Relaxed structures: Sc3BIn

In Sc3BIn, a fraction x of the In atoms was replaced by Sn. Every composition used one cell of 15 atoms with 3 of these sites, and the atoms and the lattice relaxed.

Sc3BIn (R-3m), relaxed in r2SCAN (VASP):
{"group": "R-3m", "cell": {"a": 6.631, "c": 8.111}, "sites": [["B", "3b", 0, 0, 0.5], ["In", "3a", 0, 0, 0], ["Sc", "9e", 0, 0.5, 0]]}

Sc3BIn (R-3m), relaxed in PW91 (SIESTA):
{"group": "R-3m", "cell": {"a": 6.624, "c": 8.104}, "sites": [["B", "3b", 0, 0, 0.5], ["In", "3a", 0, 0, 0], ["Sc", "9e", 0, 0.5, 0]]}

Sc9B3In2Sn (P-3m1), relaxed in PBEsol (VASP):
{"group": "P-3m1", "cell": {"a": 6.542, "c": 8.007}, "sites": [["B", "1b", 0, 0, 0.5], ["B", "2d", "1/3", "2/3", 0.1661], ["In", "2d", "1/3", "2/3", 0.6674], ["Sc", "3e", 0, 0.5, 0], ["Sc", "6i", 0.1669, 0.3338, 0.3337], ["Sn", "1a", 0, 0, 0]]}

Sc9B3In2Sn (P-3m1), relaxed in PW91 (SIESTA):
{"group": "P-3m1", "cell": {"a": 6.606, "c": 8.086}, "sites": [["B", "1b", 0, 0, 0.5], ["B", "2d", "1/3", "2/3", 0.1662], ["In", "2d", "1/3", "2/3", 0.6672], ["Sc", "3e", 0, 0.5, 0], ["Sc", "6i", 0.1669, 0.3338, 0.3338], ["Sn", "1a", 0, 0, 0]]}

Sc9B3InSn2 (P-3m1), relaxed in PBEsol (VASP):
{"group": "P-3m1", "cell": {"a": 6.524, "c": 7.992}, "sites": [["B", "1b", 0, 0, 0.5], ["B", "2d", "1/3", "2/3", 0.1674], ["In", "1a", 0, 0, 0], ["Sc", "3e", 0, 0.5, 0], ["Sc", "6i", 0.1663, 0.3326, 0.3327], ["Sn", "2d", "1/3", "2/3", 0.6658]]}

Sc9B3InSn2 (P-3m1), relaxed in PW91 (SIESTA):
{"group": "P-3m1", "cell": {"a": 6.588, "c": 8.072}, "sites": [["B", "1b", 0, 0, 0.5], ["B", "2d", "1/3", "2/3", 0.1673], ["In", "1a", 0, 0, 0], ["Sc", "3e", 0, 0.5, 0], ["Sc", "6i", 0.1663, 0.3326, 0.3326], ["Sn", "2d", "1/3", "2/3", 0.6658]]}

Sc3BSn (R-3m), relaxed in PW91 (SIESTA):
{"group": "R-3m", "cell": {"a": 6.576, "c": 8.057}, "sites": [["B", "3b", 0, 0, 0.5], ["Sc", "9e", 0, 0.5, 0], ["Sn", "3a", 0, 0, 0]]}
